Crystal record: Zr2Ti2Se7S (Cm)

This crystal was built from ZrTiTe4 (P2/m) by replacing Te by S, then replacing 87.5% of the S by Se in an ordered pattern.

We optimised the atoms and lattice with plane-wave r2SCAN+D3(BJ) in our DFT code, keeping the symmetry. For comparison we relaxed it with the hybrid HSE06+D3(BJ) (our DFT code) and rVV10 (our DFT code).

Computing times, on virtual CPUs of a shared AMD EPYC server
Method | k-points | One run
r2SCAN+D3(BJ) (our DFT code) | 5×5×5 | 2.8 min on 1 CPU
rVV10 (our DFT code) | 5×5×5 | 1.8 min on 1 CPU
r2SCAN+rVV10 (our DFT code) | 5×5×5 | 2.3 min on 2 CPUs
HSE06+D3(BJ) (our DFT code) | 5×5×5 | 1.9 min on 8 CPUs
HSEsol (VASP) | 3×3×3 | not given
One run is the wall time to compute the 12-atom cell from scratch, at fixed geometry with those k-points, plus any analysis of its bands, orbitals and charges, which differs between methods.

The formation energy's elemental references include the S8 molecule. HSE06+D3(BJ) (our DFT code): In tests on layered crystals, this functional made a layer's own lattice about 1% too small, and put the layers about 3% too close. The density of states is a broadened average over interpolated bands, and can be 20% or more from the value at the Fermi level itself.

The crystal is monoclinic (Cm). Its primitive cell in extended XYZ format, in Å:
12
Lattice="-0.0124 3.6512 6.0628 -0.0124 -3.6512 6.0628 6.3301 3.6512 0.0008" pbc="T T T"
Ti 3.164 5.453 6.041
Ti 3.164 1.85 6.041
Zr 6.302 3.651 12.115
Zr 6.301 3.651 6.032
Se 2.163 3.651 7.581
Se 2.173 0 7.562
Se 4.129 0 4.53
Se 1.126 1.827 4.476
Se 1.126 -1.827 4.476
Se 5.187 5.482 7.63
Se 5.187 1.82 7.63
S 4.126 3.651 4.708

Property | Method and value
Band gap (eV) | r2SCAN+D3(BJ) gives 0.07, HSE06+D3(BJ) gives 0.15, rVV10 gives 0.00
Formation energy (eV/atom) | r2SCAN+D3(BJ) gives −1.454, HSE06+D3(BJ) gives −1.430, rVV10 gives −1.226
Volume per atom (Å³) | r2SCAN+D3(BJ) gives 23.35, HSE06+D3(BJ) gives 21.73, rVV10 gives 23.91
Density of states within 0.4 eV of E_F (states/eV per atom) | rVV10 gives 0.28

The r2SCAN+D3(BJ) gap is so narrow that the bands may be crossed or inverted.

At 0 K, r2SCAN+D3(BJ) finds it unstable, with imaginary vibration at the zone centre (down to 48i cm⁻¹).